Relaxed structures: NiN2S2

One point defect at a time was put into NiN2S2: N vacancy; Ni vacancy; Ni interstitial. The perfect cell has 35 atoms. Its lattice was held, and the atoms relaxed.

NiN2S2 (C2/m), relaxed in r2SCAN+rVV10:
{"group": "C2/m", "cell": {"a": 5.747, "b": 3.312, "c": 9.362, "beta": 94.36}, "sites": [["N", "4i", 0.0305, 0, 0.446], ["Ni", "2a", 0, 0, 0], ["S", "4i", 0.1824, 0.5, 0.1261]]}

A neutral N vacancy in NiN2S2 (C2/m), 35-atom cell, spin-polarized, relaxed in r2SCAN+rVV10:
34
Lattice="2.8297 8.2797 -0.499 5.6593 -6.6238 -0.998 0.5077 1.6559 -9.5681" pbc="T T T"
S 8.338 1.606 -9.756
S 5.55 -3.313 -9.33
S 5.581 3.316 -9.262
S 5.52 6.62 -9.275
S 5.49 0.045 -9.244
S 2.658 1.676 -8.811
S 2.665 4.943 -8.81
N 7.138 1.769 -6.608
N 7.028 -1.722 -6.498
N 4.304 -3.428 -6.149
N 4.085 0.112 -6.017
N 4.226 3.295 -6.009
N 4.215 6.601 -5.999
N 7.407 1.299 -5.658
N 4.532 -2.977 -5.18
N 4.675 0.102 -5.096
N 4.833 3.347 -5.1
N 4.701 6.797 -5.039
N 1.92 4.694 -4.578
N 0.665 1.665 -2.944
S 6.485 -1.643 -2.378
S 6.478 1.651 -2.377
S 3.653 -3.3 -1.878
S 3.672 -0.001 -1.866
S 3.677 3.299 -1.872
S 3.648 6.606 -1.88
S 0.842 1.661 -1.473
Ni 5.728 -3.275 -1.063
Ni 5.755 0 -1.027
Ni 5.761 3.312 -1.041
Ni 2.961 1.652 -0.553
Ni 2.913 -1.652 -0.541
Ni 2.918 4.957 -0.545
Ni 0.064 -0.036 -0.072

A neutral N vacancy in NiN2S2 (C2/m), 35-atom cell, spin-polarized, relaxed in rVV10:
34
Lattice="2.8851 8.4336 -0.4929 5.7701 -6.7469 -0.9858 0.5339 1.6867 -9.3589" pbc="T T T"
Ni 6.41 1.686 -10.358
S 8.516 1.631 -9.5
S 5.682 -3.376 -9.107
S 5.607 0.048 -8.997
S 5.705 3.381 -9.023
S 5.646 6.744 -9.033
S 2.716 1.717 -8.591
S 2.722 5.025 -8.589
N 7.22 1.807 -6.451
N 7.128 -1.76 -6.36
N 4.325 -3.472 -6.002
N 4.267 3.365 -5.87
N 4.269 6.686 -5.864
N 4.076 0.164 -5.832
N 7.607 1.305 -5.546
N 4.671 -3.019 -5.056
N 4.825 0.072 -5.025
N 4.946 3.384 -4.998
N 4.827 6.945 -4.946
N 1.991 4.794 -4.489
N 0.72 1.694 -3.023
S 6.627 -1.67 -2.365
S 6.616 1.677 -2.367
S 3.735 -3.36 -1.877
S 3.766 -0.002 -1.865
S 3.768 3.365 -1.869
S 3.735 6.723 -1.875
S 0.877 1.688 -1.535
Ni 5.84 -3.329 -1.051
Ni 5.883 3.374 -1.022
Ni 3.031 1.683 -0.551
Ni 2.976 -1.681 -0.527
Ni 2.982 5.048 -0.527
Ni 0.066 -0.046 -0.072

A neutral Ni vacancy in NiN2S2 (C2/m), 35-atom cell, relaxed in r2SCAN+rVV10:
{"group": "P-1", "cell": {"a": 8.764, "b": 8.769, "c": 9.724, "alpha": 90.98, "beta": 103.52, "gamma": 119.92}, "sites": [["N", "2i", 0.0394, 0.7037, 0.4217], ["N", "2i", 0.0965, 0.7104, 0.5361], ["N", "2i", 0.1782, 0.0991, 0.424], ["N", "2i", 0.2262, 0.1781, 0.5298], ["N", "2i", 0.3197, 0.537, 0.4449], ["N", "2i", 0.4077, 0.6125, 0.5513], ["N", "2i", 0.4566, 0.9753, 0.4446], ["Ni", "2i", 0.1517, 0.4469, 0.9982], ["Ni", "2i", 0.2787, 0.8579, 0.9855], ["Ni", "2i", 0.4175, 0.2758, 0.9799], ["S", "2i", 0.0403, 0.5873, 0.8665], ["S", "2i", 0.0504, 0.8443, 0.086], ["S", "2i", 0.1802, 0.2272, 0.0819], ["S", "2i", 0.2386, 0.0234, 0.8261], ["S", "2i", 0.3521, 0.4735, 0.8701], ["S", "2i", 0.3759, 0.7019, 0.1291], ["S", "2i", 0.4925, 0.8811, 0.8833]]}

A neutral Ni vacancy in NiN2S2 (C2/m), 35-atom cell, relaxed in rVV10:
{"group": "P-1", "cell": {"a": 8.927, "b": 8.932, "c": 9.525, "alpha": 90.62, "beta": 103.87, "gamma": 119.92}, "sites": [["N", "2i", 0.0325, 0.7029, 0.4247], ["N", "2i", 0.1062, 0.7121, 0.5388], ["N", "2i", 0.1809, 0.0964, 0.4195], ["N", "2i", 0.2216, 0.1776, 0.5255], ["N", "2i", 0.3205, 0.5314, 0.443], ["N", "2i", 0.408, 0.6158, 0.5494], ["N", "2i", 0.4502, 0.9718, 0.4455], ["Ni", "2i", 0.1518, 0.4467, 0.9986], ["Ni", "2i", 0.2784, 0.8579, 0.9848], ["Ni", "2i", 0.417, 0.2757, 0.9792], ["S", "2i", 0.0407, 0.5878, 0.862], ["S", "2i", 0.05, 0.8437, 0.0889], ["S", "2i", 0.1797, 0.2265, 0.0849], ["S", "2i", 0.2378, 0.0242, 0.8199], ["S", "2i", 0.3526, 0.4748, 0.8665], ["S", "2i", 0.3756, 0.7015, 0.1333], ["S", "2i", 0.4928, 0.8824, 0.8789]]}
